Relaxed structures: Au8Ga2Sb

One point defect at a time was put into Au8Ga2Sb: Ga-on-Au antisite (11-fold site); Au vacancy (8-fold site); Ga-on-Au antisite (8-fold site). The perfect cell has 33 atoms. Its lattice was held, and the atoms relaxed.

Au8Ga2Sb (P-1), relaxed in PBEsol:
{"group": "P-1", "cell": {"a": 3.837, "b": 6.548, "c": 8.305, "alpha": 105.13, "beta": 103.35, "gamma": 90.0}, "sites": [["Au", "2i", 0.0895, 0.4456, 0.1807], ["Au", "2i", 0.177, 0.9348, 0.3538], ["Au", "2i", 0.3294, 0.7451, 0.6572], ["Au", "2i", 0.4511, 0.2767, 0.9026], ["Ga", "2i", 0.2899, 0.3319, 0.582], ["Sb", "1a", 0, 0, 0]]}

Au8Ga2Sb (P-1), relaxed in r2SCAN:
{"group": "P-1", "cell": {"a": 3.849, "b": 6.619, "c": 8.402, "alpha": 80.48, "beta": 76.76, "gamma": 90.0}, "sites": [["Au", "2i", 0.0776, 0.4153, 0.8428], ["Au", "2i", 0.1716, 0.9502, 0.6519], ["Au", "2i", 0.3199, 0.718, 0.3618], ["Au", "2i", 0.4451, 0.2815, 0.1108], ["Ga", "2i", 0.2904, 0.3176, 0.42], ["Sb", "1a", 0, 0, 0]]}

A neutral Ga-on-Au antisite (11-fold site) in Au8Ga2Sb (P-1), 33-atom cell, relaxed in PBEsol:
33
Lattice="1.7437 -3.8365 -6.3115 8.0807 1.9183 -0.017 -1.7437 -7.6731 6.3115" pbc="T T T"
Au 8.597 -3.816 -4.61
Ga 5.832 -3.833 -4.156
Ga 2.225 -3.886 -3.525
Au 7.391 -1.913 -2.852
Au 7.442 -5.72 -2.826
Ga 4.065 -1.863 -2.073
Ga 4.078 -5.842 -2.045
Au 1.393 -5.746 -1.758
Au 1.393 -1.971 -1.847
Au 5.856 -7.731 -1.578
Au 5.765 -3.829 -1.558
Au 5.805 0.048 -1.595
Au 3.005 -3.807 -0.39
Au 2.914 0.006 -0.43
Au 2.929 -7.713 -0.327
Sb 8.037 -5.74 -0.019
Sb 0.042 -3.841 -0.048
Au 5.026 -9.631 0.448
Au 5.081 -5.791 0.461
Au 5.062 -1.851 0.456
Au 6.87 -7.74 1.646
Au 2.351 -5.721 1.627
Au 2.154 -9.729 1.659
Au 6.796 -3.79 1.657
Au 2.217 -1.811 1.653
Ga 4.067 -7.735 2.116
Ga 4.1 -3.77 2.13
Au 0.694 -7.63 2.787
Au 0.683 -3.829 2.792
Au 5.724 -5.786 3.364
Ga 2.216 -5.714 4.235
Au -0.454 -5.719 4.525
Sb 6.275 -5.769 6.101

A neutral Ga-on-Au antisite (11-fold site) in Au8Ga2Sb (P-1), 33-atom cell, relaxed in r2SCAN:
33
Lattice="1.4397 -3.8489 -6.4604 8.1692 1.9244 0.3963 -1.4397 -7.6978 6.4604" pbc="T T T"
Au 8.323 -3.868 -4.293
Ga 5.733 -3.849 -4.122
Ga 2.043 -3.817 -3.674
Au 7.563 -1.916 -2.357
Au 7.567 -5.765 -2.292
Ga 3.98 -1.901 -1.875
Ga 4.009 -5.801 -1.833
Au 1.447 -5.73 -1.842
Au 1.413 -1.972 -1.832
Au 5.696 -7.746 -1.598
Au 5.679 0.018 -1.592
Au 5.679 -3.836 -1.53
Au 2.887 -7.722 -0.182
Au 2.831 -0.009 -0.219
Au 2.847 -3.805 -0.148
Sb 8.09 -1.971 0.425
Sb 8.122 -5.73 0.458
Au 5.138 -9.66 0.556
Au 5.225 -5.788 0.58
Au 5.156 -1.875 0.581
Au 2.594 -5.775 1.923
Au 2.471 -9.719 1.982
Au 2.431 -1.8 2.012
Au 6.892 -7.71 2.121
Au 6.782 -3.833 2.163
Ga 4.273 -7.759 2.268
Ga 4.203 -3.766 2.267
Au 0.716 -3.899 2.741
Au 0.741 -7.656 2.762
Au 6.145 -5.807 4.079
Ga 2.461 -5.78 4.526
Au -0.109 -5.767 4.725
Sb 6.576 -5.79 6.811

A neutral Au vacancy (8-fold site) in Au8Ga2Sb (P-1), 33-atom cell, relaxed in PBEsol:
32
Lattice="1.7437 -3.8365 -6.3115 8.0807 1.9183 -0.017 -1.7437 -7.6731 6.3115" pbc="T T T"
Sb 1.725 -3.955 -6.155
Au 7.067 -2.265 -5.729
Ga 5.422 -4.034 -4.521
Au 7.91 -4.643 -3.941
Au 2.469 -3.886 -3.452
Au 7.645 -2.117 -2.796
Ga 3.991 -5.95 -2.404
Ga 4.039 -1.873 -2.321
Au 6.316 -7.054 -2
Au 5.863 -4.094 -1.914
Au 1.412 -5.939 -1.693
Au 6.055 -0.098 -1.695
Au 1.399 -1.888 -1.621
Au 1.107 -9.541 -1.336
Au 3.176 -3.989 -0.662
Au 3.331 -7.812 -0.565
Sb 7.943 -5.568 0.058
Sb 0.027 -3.979 0.068
Au 5.153 -2.037 0.057
Au 5.19 -5.826 0.419
Au 1.945 -2.09 1.267
Au 2.196 -9.499 1.447
Au 2.531 -5.924 1.567
Ga 3.926 -3.708 1.841
Au 6.857 -7.7 1.872
Ga 4.251 -7.933 2.002
Au 6.509 -3.572 2.015
Au 0.532 -7.438 2.774
Au 0.75 -4.225 2.969
Au 5.774 -5.709 3.564
Ga 3.011 -5.505 4.153
Au 1.501 -7.445 5.462

A neutral Ga-on-Au antisite (8-fold site) in Au8Ga2Sb (P-1), 33-atom cell, relaxed in PBEsol:
33
Lattice="1.7437 -3.8365 -6.3115 8.0807 1.9183 -0.017 -1.7437 -7.6731 6.3115" pbc="T T T"
Sb 9.804 -1.93 -6.28
Au 8.518 -3.808 -4.516
Ga 5.856 -3.849 -4.181
Au 2.456 -3.848 -3.454
Au 7.313 -5.769 -2.878
Au 7.286 -1.932 -2.8
Ga 3.868 -5.779 -2.091
Ga 3.911 -1.87 -2.08
Au 1.219 -1.877 -1.777
Au 5.709 -7.688 -1.676
Au 1.182 -5.74 -1.684
Au 5.732 0.04 -1.635
Ga 6.136 -3.857 -1.308
Au 3.03 -3.802 -0.473
Au 2.981 -7.735 -0.432
Au 2.954 0.032 -0.398
Sb 0.13 -7.797 -0.005
Sb 0.07 -3.694 0.06
Au 5.124 -5.771 0.302
Au 5.138 -1.902 0.332
Au 5.137 -9.581 0.38
Au 2.268 -5.735 1.521
Au 6.817 -3.853 1.638
Au 2.373 -1.933 1.636
Au 2.394 -9.606 1.664
Au 6.791 -7.683 1.753
Ga 4.133 -3.886 2.027
Ga 4.119 -7.625 2.063
Au 0.674 -7.673 2.783
Au 0.647 -3.833 2.845
Au 5.613 -5.737 3.439
Ga 2.176 -5.772 4.148
Au -0.526 -5.808 4.493
